Relaxed structures: TiPtSiGe

Films of TiPtSiGe with (100) faces were cut to different thicknesses. Each has the bulk's composition, and bare surfaces. Indices refer to the conventional cell of the ordered crystal (Pmn21). The in-plane lattice was held at the bulk's, and all atoms relaxed.

TiPtSiGe (Pmn21), relaxed in PBE (Quantum ESPRESSO):
{"group": "Pmn2_1", "cell": {"a": 3.62, "b": 5.595, "c": 6.377}, "sites": [["Ge", "2a", 0, 0.899, 0.4287], ["Pt", "2a", 0, 0.2764, 0.68], ["Si", "2a", 0, 0.4187, 0.0736], ["Ti", "2a", 0, 0.7697, 0.8176]]}

The (100) surface of TiPtSiGe (Pmn21), 3.6 Å film, relaxed in PBE (Quantum ESPRESSO):
8
Lattice="5.5952 0 0 0 6.3762 0 0 0 14.812" pbc="T T F"
Ge 0.228 3.602 6.129
Ti 1.193 1.074 6.526
Si 3.511 6.101 6.95
Pt 4.107 1.976 7.014
Pt 1.488 5.164 7.798
Si 2.084 2.913 7.862
Ti 4.402 4.262 8.286
Ge 5.367 0.414 8.683

The (100) surface of TiPtSiGe (Pmn21), 5.4 Å film, relaxed in PBE (Quantum ESPRESSO):
12
Lattice="5.5952 0 0 0 6.3762 0 0 0 16.624" pbc="T T F"
Ge 0.563 3.643 6.202
Ti 1.31 1.185 6.634
Pt 3.908 2.017 6.716
Si 3.333 5.903 6.701
Ge 5.097 0.461 8.312
Si 2.109 2.87 8.312
Ti 4.524 4.186 8.312
Pt 1.576 5.242 8.312
Pt 3.908 2.017 9.908
Si 3.333 5.903 9.923
Ti 1.31 1.185 9.99
Ge 0.563 3.643 10.422

The (100) surface of TiPtSiGe (Pmn21), 7.2 Å film, relaxed in PBE (Quantum ESPRESSO):
16
Lattice="5.5952 0 0 0 6.3762 0 0 0 18.4359" pbc="T T F"
Ge 0.543 3.601 6.324
Ti 1.385 1.2 6.586
Si 3.394 5.969 6.628
Pt 4.036 2.029 6.742
Ti 4.363 4.278 8.226
Pt 1.582 5.223 8.206
Ge 5.103 0.461 8.337
Si 2.265 2.744 8.366
Ge 0.492 3.649 10.099
Si 3.33 5.932 10.07
Ti 1.232 1.09 10.21
Pt 4.013 2.034 10.23
Pt 1.559 5.217 11.694
Si 2.201 2.78 11.808
Ti 4.21 4.388 11.85
Ge 5.052 0.413 12.112
